Computed properties of Co2NiCu2 (I4mm)

The starting structure is that of Co (Fm-3m), with 2/5 of the Co replaced by Cu and 1/5 of the Co replaced by Ni in one ordered arrangement.

We optimised the atoms and lattice with plane-wave PBEsol in our DFT code, keeping the symmetry. We then ran the hybrid HSE06 (our DFT code) and r2SCAN (VASP) on the result. For comparison we relaxed it with the machine-learned potential MACE-MPA-0.

Computing times, on virtual CPUs of a shared Intel Xeon server
Method | k-points | One run
PBEsol (our DFT code) | 15×15×15 | 2.1 min on 2 CPUs
r2SCAN (VASP) | 15×15×15 | not given
HSE06 (our DFT code) | 14×14×14 | 6.9 min on 16 CPUs
HISS (our DFT code) | 14×14×14 | 3.5 min on 16 CPUs
MACE-MPA-0 | n/a | under 1 s on 1 CPU
PBEsol+DMFT (w2dynamics) | 14×14×14 | not given
One run is the wall time to compute the 5-atom cell from scratch, at fixed geometry with those k-points, plus any analysis of its bands, orbitals and charges, which differs between methods. DMFT's k-points and times are for primitive cells, which can have fewer atoms, and one run covers its bands and all the iterations of its loop.

HSE06 tends to make a metal's bands too wide and its moments too large, so a GGA is often nearer to measurement. The density of states is a broadened average over interpolated bands, and can be 20% or more from the value at the Fermi level itself. The spins were started parallel, and another order may lie lower.

The crystal is tetragonal (I4mm). Its primitive cell in extended XYZ format, in Å:
5
Lattice="0 -2.4482 0 -2.4482 0 0 1.2241 -1.2241 -8.9961" pbc="T T T"
Co -1.224 -1.224 -1.805
Co 0 -2.448 -7.13
Ni -1.224 -1.224 -5.454
Cu -1.224 -1.224 -8.974
Cu 0 -2.448 -3.626

Property | PBEsol | HSE06 | MACE-MPA-0 | r2SCAN
Formation energy (eV/atom) | 0.112 | n/a | 0.110 | n/a
Spin moment per atom (μB) | 0.76 | 0.89 | n/a | 0.84
Volume per atom (Å³) | 10.78 | n/a | 11.39 | n/a
Bulk modulus (GPa) | 204 | n/a | 173 | n/a
Density of states at E_F (states/eV per atom) | 0.95 | 0.27 | n/a | 0.70
Shear modulus (GPa) | 86 | n/a | 79 | n/a

It has no band gap in PBEsol, and the states at the Fermi level are mainly Co d. It has none in HSE06 or HISS either. Dynamical mean-field theory (PBEsol+DMFT in w2dynamics; U = 7.3 eV and J = 0.88 eV on Co d; U = 8.5 eV and J = 0.93 eV on Ni d) describes the paramagnet at 600 K. Such results depend on U and J. The paramagnet is a metal whose quasiparticles are damped, so its mass enhancement is rough. It has a mass enhancement of 2.9 and unscreened d moments of up to 1.2 μB.

At 0 K, PBEsol finds no imaginary vibration at the zone centre. In PBEsol it is unstable against its elements.